MoCr3B4 (Amm2)

The starting structure is that of CrB (Cmcm), with 1/4 of the Cr replaced by Mo in one ordered arrangement.

Method
The geometry is from PBEsol (VASP, 520 eV cutoff) under symmetry constraints. Values from the machine-learned potential MACE-MPA-0 follow a separate relaxation.

Computing times, on virtual CPUs of a shared server
Method | k-points | One run
PBEsol (VASP) | 6×12×12 | 70 s on 6 CPUs
MACE-MPA-0 | n/a | under 1 s on 1 CPU
One run is the wall time to compute the 8-atom cell from scratch, at fixed geometry with those k-points, plus any analysis of its bands, orbitals and charges, which differs between methods.

The density of states is a broadened average over interpolated bands, and can be 20% or more from the value at the Fermi level itself. The properties listed below are for a state with no moment on Cr. The k-mesh alone can make changes of about 3% in the density of states, so its trend here is hardly resolved.

Structure
The crystal is orthorhombic (Amm2). Its primitive cell in extended XYZ format, in Å:
8
Lattice="5.8901 0 0 0 1.4847 3.9808 0 -1.4847 3.9808" pbc="T T T"
B 4.464 0 3.489
B 2.945 0 4.504
B 1.426 0 3.489
B 0 0 4.501
Cr 4.484 0 1.142
Cr 1.406 0 1.142
Cr 0 0 6.803
Mo 2.945 0 6.777

Stability
At 0 K, MACE-MPA-0 finds no imaginary vibration in a supercell of 64 atoms.

Properties
Formation energy (eV/atom): PBEsol gives −0.537, MACE-MPA-0 gives −0.493
Bulk modulus (GPa): MACE-MPA-0 gives 316
Density of states within 0.4 eV of E_F (states/eV per atom): PBEsol gives 0.63